Relaxed structures: Ba6SiGeO10

Biaxial strain was applied to Ba6SiGeO10 in the (110) plane. Positive strain is tensile. The atoms and the rest of the lattice relaxed, so that the only stress is the imposed one.

Ba6SiGeO10 (I-42m), relaxed in r2SCAN (VASP):
{"group": "I-42m", "cell": {"a": 7.307, "c": 11.458}, "sites": [["Ba", "4c", 0, 0.5, 0], ["Ba", "8i", 0.1819, 0.1819, 0.2502], ["Ge", "2a", 0, 0, 0], ["O", "4d", 0, 0.5, 0.25], ["O", "8i", 0.1272, 0.1272, 0.5866], ["O", "8i", 0.1352, 0.1352, 0.9066], ["Si", "2b", 0, 0, 0.5]]}

Ba6SiGeO10 (I-42m), relaxed in PBEsol (GPAW):
{"group": "I-42m", "cell": {"a": 7.268, "c": 11.453}, "sites": [["Ba", "4c", 0, 0.5, 0], ["Ba", "8i", 0.1804, 0.1804, 0.75], ["Ge", "2a", 0, 0, 0], ["O", "4d", 0, 0.5, 0.25], ["O", "8i", 0.1289, 0.1289, 0.4124], ["O", "8i", 0.137, 0.137, 0.0946], ["Si", "2b", 0, 0, 0.5]]}

Ba6SiGeO10 (I-42m), -1% biaxial strain in the (110) plane, relaxed in r2SCAN (VASP):
{"group": "Fmm2", "cell": {"a": 10.231, "b": 10.431, "c": 11.344}, "sites": [["Ba", "8b", 0.25, 0.25, 0.2497], ["Ba", "8c", 0, 0.1819, 0.4998], ["Ba", "8d", 0.1811, 0, 0.9999], ["Ge", "4a", 0, 0, 0.7494], ["O", "8b", 0.25, 0.25, 0.0003], ["O", "8c", 0, 0.1264, 0.1641], ["O", "8c", 0, 0.1347, 0.8427], ["O", "8d", 0.1283, 0, 0.338], ["O", "8d", 0.1363, 0, 0.6555], ["Si", "4a", 0, 0, 0.2508]]}

Ba6SiGeO10 (I-42m), -1% biaxial strain in the (110) plane, relaxed in PBEsol (GPAW):
{"group": "Fmm2", "cell": {"a": 10.177, "b": 10.371, "c": 11.339}, "sites": [["Ba", "8b", 0.25, 0.25, 0.2503], ["Ba", "8c", 0, 0.1803, 0.0001], ["Ba", "8d", 0.1796, 0, 0.5003], ["Ge", "4a", 0, 0, 0.7504], ["O", "8b", 0.25, 0.25, 0.4996], ["O", "8c", 0, 0.1282, 0.3371], ["O", "8c", 0, 0.1366, 0.6561], ["O", "8d", 0.13, 0, 0.1611], ["O", "8d", 0.1382, 0, 0.8455], ["Si", "4a", 0, 0, 0.2493]]}

Ba6SiGeO10 (I-42m), -0.5% biaxial strain in the (110) plane, relaxed in r2SCAN (VASP):
{"group": "Fmm2", "cell": {"a": 10.283, "b": 10.382, "c": 11.401}, "sites": [["Ba", "8b", 0.25, 0.25, 0.2502], ["Ba", "8c", 0, 0.1819, 0.0002], ["Ba", "8d", 0.1815, 0, 0.5], ["Ge", "4a", 0, 0, 0.7503], ["O", "8b", 0.25, 0.25, 0.4998], ["O", "8c", 0, 0.1268, 0.3362], ["O", "8c", 0, 0.1349, 0.657], ["O", "8d", 0.1278, 0, 0.1627], ["O", "8d", 0.1357, 0, 0.844], ["Si", "4a", 0, 0, 0.2496]]}

Ba6SiGeO10 (I-42m), -0.5% biaxial strain in the (110) plane, relaxed in PBEsol (GPAW):
{"group": "Fmm2", "cell": {"a": 10.228, "b": 10.324, "c": 11.396}, "sites": [["Ba", "8b", 0.25, 0.25, 0.2498], ["Ba", "8c", 0, 0.1804, 0.5], ["Ba", "8d", 0.18, 0, 0.9998], ["Ge", "4a", 0, 0, 0.7498], ["O", "8b", 0.25, 0.25, 0.0002], ["O", "8c", 0, 0.1286, 0.1626], ["O", "8c", 0, 0.1368, 0.8443], ["O", "8d", 0.1295, 0, 0.3383], ["O", "8d", 0.1376, 0, 0.655], ["Si", "4a", 0, 0, 0.2503]]}

Ba6SiGeO10 (I-42m), +0.5% biaxial strain in the (110) plane, relaxed in r2SCAN (VASP):
{"group": "Fmm2", "cell": {"a": 10.286, "b": 10.386, "c": 11.515}, "sites": [["Ba", "8b", 0.25, 0.25, 0.2505], ["Ba", "8c", 0, 0.1822, 0.5004], ["Ba", "8d", 0.1819, 0, 0.9999], ["Ge", "4a", 0, 0, 0.2503], ["O", "8b", 0.25, 0.25, 0.4993], ["O", "8c", 0, 0.1267, 0.8358], ["O", "8c", 0, 0.1346, 0.1572], ["O", "8d", 0.1276, 0, 0.6631], ["O", "8d", 0.1354, 0, 0.3438], ["Si", "4a", 0, 0, 0.7496]]}

Ba6SiGeO10 (I-42m), +0.5% biaxial strain in the (110) plane, relaxed in PBEsol (GPAW):
{"group": "Fmm2", "cell": {"a": 10.233, "b": 10.331, "c": 11.511}, "sites": [["Ba", "8b", 0.25, 0.25, 0.2503], ["Ba", "8c", 0, 0.1808, 0.5002], ["Ba", "8d", 0.1804, 0, 0], ["Ge", "4a", 0, 0, 0.2502], ["O", "8b", 0.25, 0.25, 0.4996], ["O", "8c", 0, 0.1284, 0.837], ["O", "8c", 0, 0.1364, 0.1559], ["O", "8d", 0.1293, 0, 0.6621], ["O", "8d", 0.1372, 0, 0.3449], ["Si", "4a", 0, 0, 0.7497]]}

Ba6SiGeO10 (I-42m), +1% biaxial strain in the (110) plane, relaxed in r2SCAN (VASP):
{"group": "Fmm2", "cell": {"a": 10.238, "b": 10.438, "c": 11.573}, "sites": [["Ba", "8b", 0.25, 0.25, 0.2518], ["Ba", "8c", 0, 0.1824, 0.5009], ["Ba", "8d", 0.1818, 0, 0.0001], ["Ge", "4a", 0, 0, 0.2507], ["O", "8b", 0.25, 0.25, 0.4974], ["O", "8c", 0, 0.1262, 0.8351], ["O", "8c", 0, 0.1341, 0.1578], ["O", "8d", 0.1281, 0, 0.6629], ["O", "8d", 0.1357, 0, 0.3442], ["Si", "4a", 0, 0, 0.7492]]}

Ba6SiGeO10 (I-42m), +1% biaxial strain in the (110) plane, relaxed in PBEsol (GPAW):
{"group": "Fmm2", "cell": {"a": 10.188, "b": 10.382, "c": 11.568}, "sites": [["Ba", "8b", 0.25, 0.25, 0.2469], ["Ba", "8c", 0, 0.181, 0.999], ["Ba", "8d", 0.1805, 0, 0.4996], ["Ge", "4a", 0, 0, 0.2494], ["O", "8b", 0.25, 0.25, 0.0048], ["O", "8c", 0, 0.1278, 0.6636], ["O", "8c", 0, 0.1359, 0.3434], ["O", "8d", 0.1297, 0, 0.8381], ["O", "8d", 0.1374, 0, 0.1547], ["Si", "4a", 0, 0, 0.7506]]}

Ba6SiGeO10 (I-42m), +1% biaxial strain in the (110) plane, other dimensions held, relaxed in r2SCAN (VASP):
{"group": "Fmm2", "cell": {"a": 10.334, "b": 10.438, "c": 11.573}, "sites": [["Ba", "8b", 0.25, 0.25, 0.2508], ["Ba", "8c", 0, 0.183, 0.5006], ["Ba", "8d", 0.1826, 0, 0.9998], ["Ge", "4a", 0, 0, 0.2504], ["O", "8b", 0.25, 0.25, 0.4988], ["O", "8c", 0, 0.1261, 0.8356], ["O", "8c", 0, 0.1339, 0.1573], ["O", "8d", 0.1271, 0, 0.6633], ["O", "8d", 0.1348, 0, 0.3438], ["Si", "4a", 0, 0, 0.7496]]}

Ba6SiGeO10 (I-42m), +1% biaxial strain in the (110) plane, other dimensions held, relaxed in PBEsol (GPAW):
{"group": "Fmm2", "cell": {"a": 10.279, "b": 10.382, "c": 11.568}, "sites": [["Ba", "8b", 0.25, 0.25, 0.2495], ["Ba", "8c", 0, 0.1816, 0.9996], ["Ba", "8d", 0.1813, 0, 0.5001], ["Ge", "4a", 0, 0, 0.2497], ["O", "8b", 0.25, 0.25, 0.0007], ["O", "8c", 0, 0.1278, 0.6632], ["O", "8c", 0, 0.1357, 0.344], ["O", "8d", 0.1288, 0, 0.8378], ["O", "8d", 0.1365, 0, 0.1551], ["Si", "4a", 0, 0, 0.7504]]}
